Relaxed structures: FeCo4Pt

Shear strain was applied to FeCo4Pt between [0001] and [11-20]. The strain is the decrease of the right angle between them, in hundredths of a radian. Only the atoms relaxed in the strained cells.

FeCo4Pt (P6/mmm), spin-polarized, relaxed in r2SCAN:
{"group": "P6/mmm", "cell": {"a": 4.047, "c": 5.05}, "sites": [["Co", "4h", "1/3", "2/3", 0.2326], ["Fe", "1a", 0, 0, 0], ["Pt", "1b", 0, 0, 0.5]]}

FeCo4Pt (P6/mmm), spin-polarized, relaxed in r2SCAN+rVV10:
{"group": "P6/mmm", "cell": {"a": 4.031, "c": 5.033}, "sites": [["Co", "4h", "1/3", "2/3", 0.2331], ["Fe", "1a", 0, 0, 0], ["Pt", "1b", 0, 0, 0.5]]}

FeCo4Pt (P6/mmm), +1.5% shear strain between [0001] and [11-20], spin-polarized, relaxed in r2SCAN:
{"group": "C2/m", "cell": {"a": 4.047, "b": 7.009, "c": 5.05, "beta": 90.86}, "sites": [["Co", "8j", 0.0046, 0.3333, 0.7675], ["Fe", "2a", 0, 0, 0], ["Pt", "2c", 0, 0, 0.5]]}

FeCo4Pt (P6/mmm), +1.5% shear strain between [0001] and [11-20], spin-polarized, relaxed in PBEsol:
{"group": "C2/m", "cell": {"a": 3.986, "b": 6.903, "c": 5.026, "beta": 90.86}, "sites": [["Co", "8j", 0.0022, 0.3333, 0.7634], ["Fe", "2a", 0, 0, 0], ["Pt", "2c", 0, 0, 0.5]]}

FeCo4Pt (P6/mmm), +1.5% shear strain between [0001] and [11-20], spin-polarized, relaxed in r2SCAN+rVV10:
{"group": "C2/m", "cell": {"a": 4.031, "b": 6.982, "c": 5.034, "beta": 90.86}, "sites": [["Co", "8j", 0.0045, 0.3333, 0.7669], ["Fe", "2a", 0, 0, 0], ["Pt", "2c", 0, 0, 0.5]]}

FeCo4Pt (P6/mmm), +3% shear strain between [0001] and [11-20], spin-polarized, relaxed in r2SCAN:
{"group": "C2/m", "cell": {"a": 4.047, "b": 7.009, "c": 5.05, "beta": 91.72}, "sites": [["Co", "8j", 0.0104, 0.3332, 0.7677], ["Fe", "2a", 0, 0, 0], ["Pt", "2c", 0, 0, 0.5]]}

FeCo4Pt (P6/mmm), +3% shear strain between [0001] and [11-20], spin-polarized, relaxed in PBEsol:
{"group": "C2/m", "cell": {"a": 3.986, "b": 6.903, "c": 5.026, "beta": 91.72}, "sites": [["Co", "8j", 0.0043, 0.3333, 0.7635], ["Fe", "2a", 0, 0, 0], ["Pt", "2c", 0, 0, 0.5]]}

FeCo4Pt (P6/mmm), +3% shear strain between [0001] and [11-20], spin-polarized, relaxed in r2SCAN+rVV10:
{"group": "C2/m", "cell": {"a": 4.031, "b": 6.982, "c": 5.034, "beta": 91.72}, "sites": [["Co", "8j", 0.0093, 0.3333, 0.767], ["Fe", "2a", 0, 0, 0], ["Pt", "2c", 0, 0, 0.5]]}

FeCo4Pt (P6/mmm), +4.5% shear strain between [0001] and [11-20], spin-polarized, relaxed in r2SCAN:
{"group": "C2/m", "cell": {"a": 4.048, "b": 7.009, "c": 5.051, "beta": 92.58}, "sites": [["Co", "8j", 0.0165, 0.3331, 0.768], ["Fe", "2a", 0, 0, 0], ["Pt", "2c", 0, 0, 0.5]]}

FeCo4Pt (P6/mmm), +4.5% shear strain between [0001] and [11-20], spin-polarized, relaxed in PBEsol:
{"group": "C2/m", "cell": {"a": 3.987, "b": 6.903, "c": 5.027, "beta": 92.58}, "sites": [["Co", "8j", 0.0064, 0.3332, 0.7636], ["Fe", "2a", 0, 0, 0], ["Pt", "2c", 0, 0, 0.5]]}

FeCo4Pt (P6/mmm), +4.5% shear strain between [0001] and [11-20], spin-polarized, relaxed in r2SCAN+rVV10:
{"group": "C2/m", "cell": {"a": 4.032, "b": 6.982, "c": 5.035, "beta": 92.58}, "sites": [["Co", "8j", 0.0146, 0.3331, 0.7673], ["Fe", "2a", 0, 0, 0], ["Pt", "2c", 0, 0, 0.5]]}
